Relaxed structures: Nb

The amount of Ba in Nb was varied, by putting it in place of one Nb atom in cells of 32, 16 and 8 atoms. In each cell the atoms and the lattice relaxed.

Ba substituting for Nb in Nb (Im-3m), 3.12% Ba, relaxed in r2SCAN (our DFT code):
{"group": "Fm-3m", "cell": {"a": 13.295}, "sites": [["Ba", "4a", 0, 0, 0], ["Nb", "4b", 0, 0, 0.5], ["Nb", "8c", 0.25, 0.25, 0.25], ["Nb", "24d", 0, 0.25, 0.25], ["Nb", "24e", 0, 0, 0.2542], ["Nb", "32f", 0.1246, 0.1246, 0.3754], ["Nb", "32f", 0.1293, 0.1293, 0.1293]]}

Ba substituting for Nb in Nb (Im-3m), 3.12% Ba, relaxed in PBEsol (our DFT code):
{"group": "Fm-3m", "cell": {"a": 13.159}, "sites": [["Ba", "4a", 0, 0, 0], ["Nb", "4b", 0, 0, 0.5], ["Nb", "8c", 0.25, 0.25, 0.25], ["Nb", "24d", 0, 0.25, 0.25], ["Nb", "24e", 0, 0, 0.2541], ["Nb", "32f", 0.1247, 0.1247, 0.3753], ["Nb", "32f", 0.1287, 0.1287, 0.1287]]}

Ba substituting for Nb in Nb (Im-3m), 3.12% Ba, relaxed in vdW-DF3-opt1 (Quantum ESPRESSO):
{"group": "Fm-3m", "cell": {"a": 13.196}, "sites": [["Ba", "4a", 0, 0, 0], ["Nb", "4b", 0, 0, 0.5], ["Nb", "8c", 0.25, 0.25, 0.25], ["Nb", "24d", 0, 0.25, 0.25], ["Nb", "24e", 0, 0, 0.2542], ["Nb", "32f", 0.1246, 0.1246, 0.3754], ["Nb", "32f", 0.1292, 0.1292, 0.1292]]}

Ba substituting for Nb in Nb (Im-3m), 3.12% Ba, relaxed in r2SCAN+SOC (our DFT code):
{"group": "Fm-3m", "cell": {"a": 13.296}, "sites": [["Ba", "4a", 0, 0, 0], ["Nb", "4b", 0, 0, 0.5], ["Nb", "8c", 0.25, 0.25, 0.25], ["Nb", "24d", 0, 0.25, 0.25], ["Nb", "24e", 0, 0, 0.2542], ["Nb", "32f", 0.1246, 0.1246, 0.3754], ["Nb", "32f", 0.1293, 0.1293, 0.1293]]}

Ba substituting for Nb in Nb (Im-3m), 3.12% Ba, relaxed in HSE06 (our DFT code):
{"group": "Fm-3m", "cell": {"a": 13.248}, "sites": [["Ba", "4a", 0, 0, 0], ["Nb", "4b", 0, 0, 0.5], ["Nb", "8c", 0.25, 0.25, 0.25], ["Nb", "24d", 0, 0.25, 0.25], ["Nb", "24e", 0, 0, 0.2544], ["Nb", "32f", 0.1244, 0.1244, 0.3756], ["Nb", "32f", 0.1297, 0.1297, 0.1297]]}

Ba substituting for Nb in Nb (Im-3m), 6.25% Ba, relaxed in r2SCAN (our DFT code):
{"group": "Pm-3m", "cell": {"a": 6.688}, "sites": [["Ba", "1a", 0, 0, 0], ["Nb", "1b", 0.5, 0.5, 0.5], ["Nb", "3c", 0, 0.5, 0.5], ["Nb", "3d", 0, 0, 0.5], ["Nb", "8g", 0.2575, 0.2575, 0.2575]]}

Ba substituting for Nb in Nb (Im-3m), 6.25% Ba, relaxed in PBEsol (our DFT code):
{"group": "Pm-3m", "cell": {"a": 6.616}, "sites": [["Ba", "1a", 0, 0, 0], ["Nb", "1b", 0.5, 0.5, 0.5], ["Nb", "3c", 0, 0.5, 0.5], ["Nb", "3d", 0, 0, 0.5], ["Nb", "8g", 0.2567, 0.2567, 0.2567]]}

Ba substituting for Nb in Nb (Im-3m), 6.25% Ba, relaxed in vdW-DF3-opt1 (Quantum ESPRESSO):
{"group": "Pm-3m", "cell": {"a": 6.639}, "sites": [["Ba", "1a", 0, 0, 0], ["Nb", "1b", 0.5, 0.5, 0.5], ["Nb", "3c", 0, 0.5, 0.5], ["Nb", "3d", 0, 0, 0.5], ["Nb", "8g", 0.2575, 0.2575, 0.2575]]}

Ba substituting for Nb in Nb (Im-3m), 6.25% Ba, relaxed in r2SCAN+SOC (our DFT code):
{"group": "Pm-3m", "cell": {"a": 6.688}, "sites": [["Ba", "1a", 0, 0, 0], ["Nb", "1b", 0.5, 0.5, 0.5], ["Nb", "3c", 0, 0.5, 0.5], ["Nb", "3d", 0, 0, 0.5], ["Nb", "8g", 0.2575, 0.2575, 0.2575]]}

Ba substituting for Nb in Nb (Im-3m), 6.25% Ba, relaxed in HSE06 (our DFT code):
{"group": "Pm-3m", "cell": {"a": 6.662}, "sites": [["Ba", "1a", 0, 0, 0], ["Nb", "1b", 0.5, 0.5, 0.5], ["Nb", "3c", 0, 0.5, 0.5], ["Nb", "3d", 0, 0, 0.5], ["Nb", "8g", 0.2576, 0.2576, 0.2576]]}

Ba substituting for Nb in Nb (Im-3m), 12.5% Ba, relaxed in r2SCAN (our DFT code):
{"group": "Im-3m", "cell": {"a": 6.745}, "sites": [["Ba", "2a", 0, 0, 0], ["Nb", "6b", 0, 0, 0.5], ["Nb", "8c", 0.25, 0.25, 0.25]]}

Ba substituting for Nb in Nb (Im-3m), 12.5% Ba, relaxed in PBEsol (our DFT code):
{"group": "Im-3m", "cell": {"a": 6.67}, "sites": [["Ba", "2a", 0, 0, 0], ["Nb", "6b", 0, 0, 0.5], ["Nb", "8c", 0.25, 0.25, 0.25]]}

Ba substituting for Nb in Nb (Im-3m), 12.5% Ba, relaxed in vdW-DF3-opt1 (Quantum ESPRESSO):
{"group": "Im-3m", "cell": {"a": 6.701}, "sites": [["Ba", "2a", 0, 0, 0], ["Nb", "6b", 0, 0, 0.5], ["Nb", "8c", 0.25, 0.25, 0.25]]}

Ba substituting for Nb in Nb (Im-3m), 12.5% Ba, relaxed in LDA (ABINIT):
{"group": "Im-3m", "cell": {"a": 6.636}, "sites": [["Ba", "2a", 0, 0, 0], ["Nb", "6b", 0, 0, 0.5], ["Nb", "8c", 0.25, 0.25, 0.25]]}

Ba substituting for Nb in Nb (Im-3m), 12.5% Ba, relaxed in r2SCAN+SOC (our DFT code):
{"group": "Im-3m", "cell": {"a": 6.747}, "sites": [["Ba", "2a", 0, 0, 0], ["Nb", "6b", 0, 0, 0.5], ["Nb", "8c", 0.25, 0.25, 0.25]]}

Ba substituting for Nb in Nb (Im-3m), 12.5% Ba, relaxed in HSE06 (our DFT code):
{"group": "Im-3m", "cell": {"a": 6.721}, "sites": [["Ba", "2a", 0, 0, 0], ["Nb", "6b", 0, 0, 0.5], ["Nb", "8c", 0.25, 0.25, 0.25]]}

Ba substituting for Nb in Nb (Im-3m), 12.5% Ba, relaxed in optB88-vdW (CP2K):
{"group": "Im-3m", "cell": {"a": 6.804}, "sites": [["Ba", "2a", 0, 0, 0], ["Nb", "6b", 0, 0, 0.5], ["Nb", "8c", 0.25, 0.25, 0.25]]}
